Crystal record: Ti3TaAl2N2 (P-6m2)

Ti3TaAl2N2 was modelled from Ti3TaAl2N2 (P3m1) by rearranging the Ti and Ta atoms into a pattern of space group P-6m2.

We optimised the atoms and lattice with plane-wave r2SCAN in VASP, keeping the symmetry. For comparison we relaxed it with the machine-learned potential PET-OMat-S.

Computing times, on virtual CPUs of a shared Intel Xeon server
Method | k-points | One run
r2SCAN (VASP) | 12×12×1 | not given
r2SCAN (GPAW) | 12×12×1 | 34 min on 8 CPUs
PET-OMat-S | n/a | under 1 s on 1 CPU
One run is the wall time to compute the 16-atom cell from scratch, at fixed geometry with those k-points, plus any analysis of its bands, orbitals and charges, which differs between methods.

The density of states is a broadened average over interpolated bands, and can be 20% or more from the value at the Fermi level itself.

data_Ti3TaAl2N2
_symmetry_space_group_name_H-M 'P-6m2'
_symmetry_Int_Tables_number 187
_cell_length_a 2.986
_cell_length_b 2.986
_cell_length_c 27.54
_cell_angle_alpha 90
_cell_angle_beta 90
_cell_angle_gamma 120
loop_
_atom_site_label
_atom_site_fract_x
_atom_site_fract_y
_atom_site_fract_z
N1 0.3333 0.6667 0.1236
N2 0.3333 0.6667 0.3698
Al1 0.6667 0.3333 0
Al2 0.6667 0.3333 0.5
Al3 0 0 0.2474
Ti1 0.6667 0.3333 0.3279
Ti2 0.6667 0.3333 0.166
Ti3 0 0 0.0812
Ta1 0 0 0.4182

At 0 K, PET-OMat-S finds no imaginary vibration in a supercell of 64 atoms. In r2SCAN another ordering, of space group P-3m1, lies 6 meV/atom lower.

Property | r2SCAN | PET-OMat-S
Formation energy (eV/atom) | −1.179 | −1.090
Volume per atom (Å³) | 13.29 | 13.50
Bulk modulus (GPa) | n/a | 157
Density of states within 0.4 eV of E_F (states/eV per atom) | 0.42 | n/a

It has no band gap in r2SCAN, and the states at the Fermi level are mainly Ti d.